Computed properties of CuSnMn4O8 (F-43m)

This crystal was built from CuMn2O4 (I41/amd) by replacing 50% of the Cu by Sn in an ordered pattern.

How was it computed?
Structure relaxed by PBEsol in the program VASP. Relaxed separately: the machine-learned potential CHGNet 0.3.0.

Computing times, on virtual CPUs of a shared server
Method | k-points | Work | Runs | Total CPU time
PBEsol (VASP) | 8×8×8 | 3 cells of 14 atoms, relaxed | 45 | 12 h
CHGNet 0.3.0 | n/a | 3 cells of 14 atoms, relaxed, some with phonons and elastic constants | 44 | under 20 s
This crystal was computed as one of a series. A total includes any relaxation, mostly from another method's geometry, and further runs for band edges, spin states, other properties or references, whose cells and meshes can differ.

A machine-learned potential finds that this structure, once disturbed, distorts and gains at least 12 meV per atom. PBEsol often misses the gap of magnetic compounds like this one. The formation energy's elemental references include antiferromagnetic fcc Mn. The density of states is a broadened average over interpolated bands, and can be 20% or more from the value at the Fermi level itself. Bulk CuSnMn4O8 was computed with parallel spins. At its relaxed geometry under PBEsol, one antiparallel start ends about 35 meV per magnetic atom higher, and no other order was tried.

Where are the atoms?
The crystal is cubic (F-43m). Its primitive cell in POSCAR format:
CuSnMn4O8
1.0
-2.9548 2.9548 4.1787
2.9548 -2.9548 4.1787
2.9548 2.9548 -4.1787
O Mn Sn Cu
8 4 1 1
Direct
0.6387 0.9162 0.2775
0.1051 0.8949 0.7898
0.6847 0.8949 0.7898
0.1051 0.8949 0.2102
0.0838 0.3613 0.7225
0.6387 0.3613 0.2775
0.1051 0.3153 0.2102
0.6387 0.3613 0.7225
0.3862 0.1287 0.2574
0.8713 0.1287 0.7426
0.8713 0.1287 0.2574
0.8713 0.6138 0.7426
0.25 0.75 0.5
0.5 0.5 0

What does the calculation predict?
Formation energy (eV/atom): PBEsol gives −1.438
Spin moment per atom (μB): PBEsol gives 0.65
Volume per atom (Å³): PBEsol gives 10.42, CHGNet 0.3.0 gives 11.94
Density of states within 0.4 eV of E_F (states/eV per atom): PBEsol gives 0.61

It has no band gap in PBEsol, and the states at the Fermi level are mainly Mn d.

What is known of its stability?
At 0 K, CHGNet 0.3.0 finds it unstable, with imaginary vibration at the zone centre (down to 322i cm⁻¹).